Computed properties of Y6C2N (C2/m)

The starting structure is a calculated one from the Alexandria database (agm005726639).

Structure relaxed by r2SCAN in the program VASP. Also run on that structure: N12 (VASP). Relaxed separately: PBEsol (VASP) and the machine-learned potential SevenNet-l3i5.

Computing times, on virtual CPUs of a shared Intel Xeon server
Method | k-points | One run
r2SCAN (VASP) | 9×5×9 | 4.2 min on 8 CPUs
PBEsol (VASP) | 9×5×9 | 3.2 min on 4 CPUs
N12 (VASP) | 9×5×9 | 8.4 min on 2 CPUs
SevenNet-l3i5 | n/a | under 1 s on 1 CPU
One run is the wall time to compute the 9-atom cell from scratch, at fixed geometry with those k-points, plus any analysis of its bands, orbitals and charges, which differs between methods.

The formation energy's elemental references include diamond-cubic C. N12 is a nonseparable gradient functional of the Minnesota family, fitted to molecules and solids. The density of states is a broadened average over interpolated bands, and can be 20% or more from the value at the Fermi level itself.

Monoclinic, C2/m (No. 12), with a = 15.875 Å, b = 3.587 Å, c = 7.310 Å, β = 105.0°
C 4i (0.6639, 0, 0.329)
N 2a (0, 0, 0)
Y 4i (0.1599, 0, 0.096), 4i (0.1716, 0, 0.569), 4i (0.5054, 0, 0.233)

At 0 K, SevenNet-l3i5 finds no imaginary vibration in a supercell of 18 atoms.

Property | Method and value
Formation energy (eV/atom) | r2SCAN gives −0.758, PBEsol gives −0.639, SevenNet-l3i5 gives −0.612
Volume per atom (Å³) | r2SCAN gives 22.33, PBEsol gives 21.51, SevenNet-l3i5 gives 22.48
Bulk modulus (GPa) | SevenNet-l3i5 gives 73
Density of states at E_F (states/eV per atom) | r2SCAN gives 0.68, PBEsol gives 0.91, N12 gives 0.85

It has no band gap in r2SCAN, and the states at the Fermi level are mainly Y d and Y p.